Computed properties of ZrTiN2Br2 (Pmm2)

ZrTiN2Br2 was derived from ZrTiN2Cl2 (Pmm2; itself made from TiNBr by substitution) by replacing Cl by Br.

PBE+D3(BJ): plane-wave DFT (VASP), gave the structure
PET-OMAD-S+D3(BJ): machine-learned potential, relaxed for itself

Computing times, on virtual CPUs of a shared server
Method | k-points | One run
PBE+D3(BJ) (VASP) | 8×7×3 | 1.7 min on 1 CPU
PET-OMAD-S+D3(BJ) | n/a | under 1 s on 1 CPU
One run is the wall time to compute the 6-atom cell from scratch, at fixed geometry with those k-points, plus any analysis of its bands, orbitals and charges, which differs between methods.

The formation energy's elemental references include the Br2 molecule.

The crystal is orthorhombic (Pmm2). Its primitive cell in POSCAR format:
ZrTiN2Br2
1.0
3.4793 0 0
0 4.0142 0
0 0 8.4855
N Br Ti Zr
2 2 1 1
Direct
0 0 0.9529
0.5 0.5 0.0264
0.5 0.5 0.672
0 0 0.3466
0 0.5 0.9039
0.5 0 0.0982

Zr has 2 Br at 2.73 and 4 N at 2.10 to 2.13 Å; Ti has 2 Br at 2.63 and 4 N at 2.03 to 2.05 Å.

Property | Method and value
Band gap (eV) | PBE+D3(BJ) gives 1.04
Formation energy (eV/atom) | PBE+D3(BJ) gives −1.620, PET-OMAD-S+D3(BJ) gives −1.700
Volume per atom (Å³) | PBE+D3(BJ) gives 19.75, PET-OMAD-S+D3(BJ) gives 18.56
Bulk modulus (GPa) | PET-OMAD-S+D3(BJ) gives 51
Highest TO phonon at Γ (cm⁻¹) | PBE+D3(BJ) gives 675, PET-OMAD-S+D3(BJ) gives 682

In PBE+D3(BJ) the gap is direct; the valence edge is mainly N p; the conduction edge is mainly Ti d.

At 0 K, PBE+D3(BJ) finds no imaginary vibration at the zone centre.